Relaxed structures: In6P4SbAs

In In6P4SbAs, one In atom in 12 (next to 1 As, 2 P and 1 Sb) was replaced by Cd, Sn or Pb. All runs used one cell of 24 atoms, in which the atoms and the lattice relaxed.

In6P4SbAs (P2), relaxed in r2SCAN:
{"group": "P2", "cell": {"a": 6.05, "b": 6.052, "c": 9.547, "beta": 108.46}, "sites": [["As", "1d", 0.5, 0.25, 0.5], ["In", "1a", 0, 0.9947, 0], ["In", "1c", 0.5, 0.5053, 0], ["In", "2e", 0.1676, 0.4894, 0.3183], ["In", "2e", 0.3493, 0.0106, 0.6816], ["P", "2e", 0.1716, 0.25, 0.8431], ["P", "2e", 0.3305, 0.75, 0.161], ["Sb", "1b", 0, 0.75, 0.5]]}

In6P4SbAs (P2), relaxed in PBEsol:
{"group": "P2", "cell": {"a": 6.021, "b": 6.024, "c": 9.497, "beta": 108.47}, "sites": [["As", "1d", 0.5, 0.25, 0.5], ["In", "1a", 0, 0.9945, 0], ["In", "1c", 0.5, 0.5055, 0], ["In", "2e", 0.1673, 0.4893, 0.318], ["In", "2e", 0.3493, 0.0107, 0.682], ["P", "2e", 0.1717, 0.25, 0.8433], ["P", "2e", 0.3305, 0.75, 0.1611], ["Sb", "1b", 0, 0.75, 0.5]]}

Cd substituting for In (next to 1 As, 2 P and 1 Sb) in In6P4SbAs (P2), 1 in 12, relaxed in r2SCAN:
24
Lattice="8.443 -0.0099 -0.0031 0.0031 0.0029 -8.5322 -2.1203 9.1791 -2.1353" pbc="T T T"
In 2.069 9.164 -10.632
Sb 2.084 4.575 -8.534
As 6.335 4.587 -8.545
In 4.288 6.241 -8.544
In -0.089 6.297 -8.529
In 6.34 2.944 -6.478
P -0.019 1.455 -6.403
P 4.241 1.477 -6.407
P -0.017 7.748 -6.423
P 4.208 7.684 -6.403
In 2.108 9.174 -6.439
In 2.11 2.901 -6.316
In 8.429 -0.008 -4.261
As 2.075 4.545 -4.263
Sb 6.391 4.594 -4.258
In 4.131 6.248 -4.258
Cd 0.124 6.367 -4.287
In 2.128 2.892 -2.215
P 4.226 1.408 -2.127
P -0.007 1.46 -2.129
In 6.316 2.905 -2.062
P -0.019 7.703 -2.124
P 4.207 7.713 -2.134
In -2.092 9.173 -2.144

Cd substituting for In (next to 1 As, 2 P and 1 Sb) in In6P4SbAs (P2), 1 in 12, relaxed in PBEsol:
24
Lattice="8.4124 -0.0078 -0.0042 0.0043 0.0029 -8.4898 -2.1102 9.1088 -2.1244" pbc="T T T"
In 2.066 9.096 -10.579
Sb 2.079 4.539 -8.491
As 6.316 4.553 -8.504
In 4.274 6.198 -8.503
In -0.085 6.252 -8.487
P -0.018 1.441 -6.371
P 4.227 1.47 -6.374
In 6.319 2.926 -6.44
P 4.196 7.621 -6.368
P -0.012 7.686 -6.385
In 2.107 9.102 -6.407
In 6.286 9.101 -6.363
In 2.101 2.878 -6.279
Cd 0.126 6.326 -4.267
As 2.051 4.522 -4.243
Sb 6.387 4.574 -4.236
In 4.117 6.183 -4.237
In 2.12 2.87 -2.209
P -0.007 1.449 -2.118
P 4.211 1.399 -2.119
In 6.293 2.885 -2.058
P -0.014 7.639 -2.121
P 4.194 7.654 -2.128
In -2.083 9.101 -2.134

Sn substituting for In (next to 1 As, 2 P and 1 Sb) in In6P4SbAs (P2), 1 in 12, relaxed in r2SCAN:
24
Lattice="8.5611 -0.0169 0.0009 -0.0009 -0.0092 -8.6402 -2.1585 9.0725 -2.1507" pbc="T T T"
In 4.271 -0.002 -8.611
Sb 2.113 4.51 -8.642
As 6.384 4.502 -8.642
In -0.12 6.153 -8.623
In 4.333 6.164 -8.641
In 6.438 2.878 -6.566
P -0.007 1.417 -6.481
P 4.287 1.446 -6.474
P -0.032 7.636 -6.516
P 4.255 7.589 -6.482
In 2.129 2.865 -6.408
In 4.303 -0.01 -4.345
In 8.522 -0.017 -4.307
As 2.158 4.506 -4.315
Sb 6.418 4.526 -4.31
Sn 0.109 6.227 -4.312
In 4.194 6.212 -4.3
P 0 1.438 -2.166
P 4.286 1.401 -2.166
In 2.149 2.86 -2.226
In 6.421 2.863 -2.062
P -0.023 7.618 -2.105
P 4.261 7.632 -2.142
In 0.007 0.011 -0.016

Sn substituting for In (next to 1 As, 2 P and 1 Sb) in In6P4SbAs (P2), 1 in 12, relaxed in PBEsol:
24
Lattice="8.5251 -0.0149 -0.0004 0.0004 -0.0037 -8.5981 -2.147 9.0213 -2.1455" pbc="T T T"
In 4.253 0.008 -8.574
Sb 2.109 4.495 -8.6
As 6.356 4.482 -8.601
In -0.119 6.122 -8.586
In 4.319 6.142 -8.605
In 6.417 2.855 -6.54
P -0.026 7.594 -6.483
P 4.241 7.554 -6.456
P 0.001 1.404 -6.449
P 4.269 1.443 -6.442
In 2.12 2.852 -6.381
In 4.285 -0.006 -4.323
In 8.49 -0.013 -4.282
As 2.15 4.488 -4.296
Sb 6.382 4.499 -4.294
Sn 0.103 6.187 -4.298
In 4.176 6.19 -4.284
P 0.003 1.435 -2.155
P 4.268 1.398 -2.158
In 2.141 2.849 -2.215
In 6.396 2.846 -2.055
P -0.016 7.571 -2.106
P 4.244 7.597 -2.136
In 0.011 0.008 -0.021

Pb substituting for In (next to 1 As, 2 P and 1 Sb) in In6P4SbAs (P2), 1 in 12, relaxed in r2SCAN:
24
Lattice="8.5741 -0.0463 0.0015 -0.0015 0.013 -8.6365 -2.1931 9.1355 -2.1733" pbc="T T T"
In 2.088 9.116 -10.764
As 6.368 4.541 -8.655
In 4.306 6.195 -8.656
In 8.558 -0.008 -8.636
Sb 2.079 4.546 -8.638
In -0.146 6.221 -8.646
In 6.431 2.926 -6.575
P -0.089 7.782 -6.618
P -0.039 1.483 -6.486
P 4.315 1.462 -6.494
P 4.216 7.632 -6.496
In 2.148 2.865 -6.418
In 4.306 0.004 -4.368
In 8.507 -0.004 -4.328
As 2.247 4.437 -4.307
Sb 6.385 4.513 -4.298
In 4.203 6.221 -4.32
Pb 0.141 6.268 -4.344
P -0.015 1.451 -2.16
In 2.169 2.84 -2.211
P 4.232 7.647 -2.159
P 4.292 1.36 -2.145
In 6.411 2.849 -2.065
P -0.079 7.727 -2.057

Pb substituting for In (next to 1 As, 2 P and 1 Sb) in In6P4SbAs (P2), 1 in 12, relaxed in PBEsol:
24
Lattice="8.5364 -0.0314 -0.001 0.001 0.0084 -8.6007 -2.1673 9.0773 -2.1588" pbc="T T T"
In 2.098 9.068 -10.716
In -0.003 0.035 -8.605
Sb 2.097 4.52 -8.605
As 6.351 4.515 -8.62
In -0.127 6.164 -8.601
In 4.307 6.173 -8.62
P -0.058 7.717 -6.581
P -0.025 1.463 -6.458
P 4.293 1.461 -6.464
In 6.41 2.904 -6.549
P 4.223 7.595 -6.469
In 2.138 2.856 -6.392
In 4.294 0.006 -4.349
In 8.483 0.001 -4.309
As 2.224 4.44 -4.293
Sb 6.339 4.482 -4.279
Pb 0.114 6.226 -4.314
In 4.181 6.208 -4.299
P -0.003 1.441 -2.154
In 2.16 2.834 -2.208
P 4.272 1.362 -2.143
In 6.389 2.83 -2.052
P 4.235 7.621 -2.147
P -0.051 7.674 -2.038
